LuYTi2O6 (P4/mmm)

LuYTi2O6 was modelled from LaYAl2O6 (P4/mmm; itself made from LaAlO3 by substitution) by replacing La by Lu, then replacing Al by Ti.

PBE: plane-wave DFT, gave the structure
MACE-MPA-0: machine-learned potential, relaxed for itself
r2SCAN: meta-GGA DFT, relaxed for itself

Computing times, on virtual CPUs of a shared Intel Xeon (Granite Rapids) server
Method | k-points | One run
PBE | 8×8×4 | 47 s on 1 CPU
r2SCAN | 8×8×4 | 59 s on 1 CPU
HSE06 | 5×5×2 | 2.1 min on 2 CPUs
MACE-MPA-0 | n/a | under 1 s on 1 CPU
One run is the wall time to compute the 10-atom cell from scratch, at fixed geometry with those k-points, plus any analysis of its bands, orbitals and charges, which differs between methods.

A machine-learned potential finds that this structure, once disturbed, distorts and gains at least 295 meV per atom. The density of states is a broadened average over interpolated bands, and can be 20% or more from the value at the Fermi level itself. PBE: This metal's shear constants change too much with the k-mesh or smearing to give.

The crystal is tetragonal (P4/mmm). Its primitive cell in fractional coordinates:
a, b, c = 3.877, 3.877, 7.754 Å; α, β, γ = 90°, 90°, 90°
O 0.5 0 0.745
O 0 0.5 0.745
O 0 0 0
O 0.5 0 0.255
O 0 0.5 0.255
O 0 0 0.5
Ti 0 0 0.7486
Ti 0 0 0.2514
Y 0.5 0.5 0
Lu 0.5 0.5 0.5

Method | Formation energy (eV/atom) | Volume per atom (Å³) | Density of states at E_F (states/eV per atom) | Highest phonon at Γ (cm⁻¹)
PBE | −2.868 | 11.65 | 0.38 | 722
MACE-MPA-0 | −3.064 | 11.66 | n/a | 701
r2SCAN | −3.168 | 11.41 | 0.37 | n/a

It has no band gap in PBE, and the states at the Fermi level are mainly Ti d and Y d.

At 0 K, PBE finds it unstable, with imaginary vibration at the zone centre (down to 127i cm⁻¹).